Relaxed structures: HfZrN2

Hydrostatic pressure was applied to HfZrN2. The atoms and the lattice relaxed at each pressure.

HfZrN2 (P4/mmm), at 3 GPa, relaxed in PBEsol (VASP):
{"group": "P4/mmm", "cell": {"a": 3.188, "c": 4.504}, "sites": [["Hf", "1b", 0, 0, 0.5], ["N", "1a", 0, 0, 0], ["N", "1d", 0.5, 0.5, 0.5], ["Zr", "1c", 0.5, 0.5, 0]]}

HfZrN2 (P4/mmm), at 6 GPa, relaxed in PBEsol (VASP):
{"group": "P4/mmm", "cell": {"a": 3.177, "c": 4.489}, "sites": [["Hf", "1b", 0, 0, 0.5], ["N", "1a", 0, 0, 0], ["N", "1d", 0.5, 0.5, 0.5], ["Zr", "1c", 0.5, 0.5, 0]]}

HfZrN2 (P4/mmm), at 9 GPa, relaxed in PBEsol (VASP):
{"group": "P4/mmm", "cell": {"a": 3.167, "c": 4.475}, "sites": [["Hf", "1b", 0, 0, 0.5], ["N", "1a", 0, 0, 0], ["N", "1d", 0.5, 0.5, 0.5], ["Zr", "1c", 0.5, 0.5, 0]]}
